Relaxed structures: V4Ni5

In V4Ni5, one Ni atom in 15 (next to 8 Ni and 4 V) was replaced by Co, Cu or Zn. All runs used one cell of 27 atoms, in which the atoms and the lattice relaxed.

V4Ni5 (I4/mmm), relaxed in HSE06:
{"group": "I4/mmm", "cell": {"a": 7.94, "c": 3.262}, "sites": [["Ni", "2a", 0, 0, 0], ["Ni", "8h", 0.1629, 0.1629, 0.5], ["V", "8i", 0, 0.3284, 0]]}

V4Ni5 (I4/mmm), relaxed in HISS:
{"group": "I4/mmm", "cell": {"a": 7.945, "c": 3.215}, "sites": [["Ni", "2a", 0, 0, 0], ["Ni", "8h", 0.163, 0.163, 0.5], ["V", "8i", 0, 0.3281, 0]]}

Co substituting for Ni (next to 8 Ni and 4 V) in V4Ni5 (I4/mmm), 1 in 15, relaxed in r2SCAN:
{"group": "I4/mmm", "cell": {"a": 7.86, "c": 10.063}, "sites": [["Co", "2a", 0, 0, 0], ["Ni", "4e", 0, 0, 0.3357], ["Ni", "8h", 0.1647, 0.1647, 0.5], ["Ni", "16m", 0.1624, 0.1624, 0.1682], ["V", "8i", 0, 0.322, 0], ["V", "16n", 0, 0.326, 0.3341]]}

Co substituting for Ni (next to 8 Ni and 4 V) in V4Ni5 (I4/mmm), 1 in 15, relaxed in PBEsol:
{"group": "I4/mmm", "cell": {"a": 7.798, "c": 10.101}, "sites": [["Co", "2a", 0, 0, 0], ["Ni", "4e", 0, 0, 0.3353], ["Ni", "8h", 0.1649, 0.1649, 0.5], ["Ni", "16m", 0.163, 0.163, 0.168], ["V", "8i", 0, 0.3224, 0], ["V", "16n", 0, 0.3264, 0.334]]}

Co substituting for Ni (next to 8 Ni and 4 V) in V4Ni5 (I4/mmm), 1 in 15, relaxed in HSE06:
{"group": "I4/mmm", "cell": {"a": 7.895, "c": 9.881}, "sites": [["Co", "2a", 0, 0, 0], ["Ni", "4e", 0, 0, 0.3383], ["Ni", "8h", 0.1666, 0.1666, 0.5], ["Ni", "16m", 0.1609, 0.1609, 0.1697], ["V", "8i", 0, 0.3222, 0], ["V", "16n", 0, 0.3287, 0.3357]]}

Co substituting for Ni (next to 8 Ni and 4 V) in V4Ni5 (I4/mmm), 1 in 15, relaxed in HISS:
{"group": "I4/mmm", "cell": {"a": 7.884, "c": 9.804}, "sites": [["Co", "2a", 0, 0, 0], ["Ni", "4e", 0, 0, 0.3442], ["Ni", "8h", 0.1724, 0.1724, 0.5], ["Ni", "16m", 0.1594, 0.1594, 0.1728], ["V", "8i", 0, 0.3182, 0], ["V", "16n", 0, 0.3297, 0.339]]}

Cu substituting for Ni (next to 8 Ni and 4 V) in V4Ni5 (I4/mmm), 1 in 15, relaxed in r2SCAN:
{"group": "I4/mmm", "cell": {"a": 7.957, "c": 9.87}, "sites": [["Cu", "2a", 0, 0, 0], ["Ni", "4e", 0, 0, 0.331], ["Ni", "8h", 0.1624, 0.1624, 0.5], ["Ni", "16m", 0.165, 0.165, 0.1654], ["V", "8i", 0, 0.3307, 0], ["V", "16n", 0, 0.3262, 0.3322]]}

Cu substituting for Ni (next to 8 Ni and 4 V) in V4Ni5 (I4/mmm), 1 in 15, relaxed in PBEsol:
{"group": "I4/mmm", "cell": {"a": 7.897, "c": 9.901}, "sites": [["Cu", "2a", 0, 0, 0], ["Ni", "4e", 0, 0, 0.3313], ["Ni", "8h", 0.163, 0.163, 0.5], ["Ni", "16m", 0.1654, 0.1654, 0.1655], ["V", "8i", 0, 0.331, 0], ["V", "16n", 0, 0.3266, 0.3323]]}

Cu substituting for Ni (next to 8 Ni and 4 V) in V4Ni5 (I4/mmm), 1 in 15, relaxed in HSE06:
{"group": "I4/mmm", "cell": {"a": 8.006, "c": 9.682}, "sites": [["Cu", "2a", 0, 0, 0], ["Ni", "4e", 0, 0, 0.3285], ["Ni", "8h", 0.1601, 0.1601, 0.5], ["Ni", "16m", 0.1655, 0.1655, 0.1636], ["V", "8i", 0, 0.3351, 0], ["V", "16n", 0, 0.3277, 0.3304]]}

Cu substituting for Ni (next to 8 Ni and 4 V) in V4Ni5 (I4/mmm), 1 in 15, relaxed in HISS:
{"group": "I4/mmm", "cell": {"a": 7.952, "c": 9.753}, "sites": [["Cu", "2a", 0, 0, 0], ["Ni", "4e", 0, 0, 0.3231], ["Ni", "8h", 0.1564, 0.1564, 0.5], ["Ni", "16m", 0.1678, 0.1678, 0.1597], ["V", "8i", 0, 0.3437, 0], ["V", "16n", 0, 0.3224, 0.3262]]}

Zn substituting for Ni (next to 8 Ni and 4 V) in V4Ni5 (I4/mmm), 1 in 15, relaxed in r2SCAN:
{"group": "I4/mmm", "cell": {"a": 8.017, "c": 9.777}, "sites": [["Ni", "4e", 0, 0, 0.3292], ["Ni", "8h", 0.1614, 0.1614, 0.5], ["Ni", "16m", 0.1666, 0.1666, 0.1642], ["V", "8i", 0, 0.3349, 0], ["V", "16n", 0, 0.3259, 0.3312], ["Zn", "2a", 0, 0, 0]]}

Zn substituting for Ni (next to 8 Ni and 4 V) in V4Ni5 (I4/mmm), 1 in 15, relaxed in PBEsol:
{"group": "I4/mmm", "cell": {"a": 7.952, "c": 9.817}, "sites": [["Ni", "4e", 0, 0, 0.33], ["Ni", "8h", 0.1623, 0.1623, 0.5], ["Ni", "16m", 0.1669, 0.1669, 0.1647], ["V", "8i", 0, 0.3351, 0], ["V", "16n", 0, 0.3262, 0.3314], ["Zn", "2a", 0, 0, 0]]}

Zn substituting for Ni (next to 8 Ni and 4 V) in V4Ni5 (I4/mmm), 1 in 15, relaxed in HSE06:
{"group": "I4/mmm", "cell": {"a": 8.08, "c": 9.568}, "sites": [["Ni", "4e", 0, 0, 0.3259], ["Ni", "8h", 0.1586, 0.1586, 0.5], ["Ni", "16m", 0.167, 0.167, 0.1616], ["V", "8i", 0, 0.3391, 0], ["V", "16n", 0, 0.3278, 0.3296], ["Zn", "2a", 0, 0, 0]]}

Zn substituting for Ni (next to 8 Ni and 4 V) in V4Ni5 (I4/mmm), 1 in 15, relaxed in HISS:
{"group": "I4/mmm", "cell": {"a": 8.004, "c": 9.679}, "sites": [["Ni", "4e", 0, 0, 0.3226], ["Ni", "8h", 0.1557, 0.1557, 0.5], ["Ni", "16m", 0.1681, 0.1681, 0.1592], ["V", "8i", 0, 0.3465, 0], ["V", "16n", 0, 0.3234, 0.3262], ["Zn", "2a", 0, 0, 0]]}
